Y3InAlN5 (I4mm)

Y3InAlN5 was modelled from Sc3InAlN5 (I4mm; itself made from ScN by substitution) by replacing Sc by Y.

Method
The geometry is from LDA (VASP, 520 eV cutoff) under symmetry constraints. Single-point runs followed with LAK (VASP). Values from the machine-learned potential PET-OMat-S follow a separate relaxation.

Computing times, on virtual CPUs of a shared server
Method | k-points | One run
LDA (VASP) | 8×8×8 | 3.5 min on 2 CPUs
LAK (VASP) | 8×8×8 | 15 min on 2 CPUs
PET-OMat-S | n/a | under 1 s on 1 CPU
One run is the wall time to compute the 10-atom cell from scratch, at fixed geometry with those k-points, plus any analysis of its bands, orbitals and charges, which differs between methods.

A machine-learned potential finds that this structure, once disturbed, distorts and gains at least 50 meV per atom.

Structure
The crystal is tetragonal (I4mm). Its primitive cell in JSON:
{"lattice_angstrom": [[0.0, -3.3285, 0.0], [-3.3285, 0.0, 0.0], [1.6643, -1.6643, -11.564]], "species": ["N", "N", "N", "N", "N", "Al", "Y", "Y", "Y", "In"], "fractional": [[0.1118, 0.8882, 0.7765], [0.6995, 0.3005, 0.6009], [0.2908, 0.7092, 0.4185], [0.8991, 0.1009, 0.2018], [0.5013, 0.4987, 0.9975], [0.1997, 0.8003, 0.6006], [0.6044, 0.3956, 0.7913], [0.7929, 0.2071, 0.4142], [0.3996, 0.6004, 0.2008], [0.001, 0.999, 0.9981]]}

Stability
At 0 K, PET-OMat-S finds it unstable, with imaginary vibration at the zone centre (down to 295i cm⁻¹).

Properties
Method | Band gap (eV) | Formation energy (eV/atom) | Volume per atom (Å³)
LDA | 0.26 | −1.398 | 12.81
PET-OMat-S | n/a | −1.096 | 13.50
LAK | 0.98 | n/a | n/a

The LDA gap is so narrow that the bands may be crossed or inverted.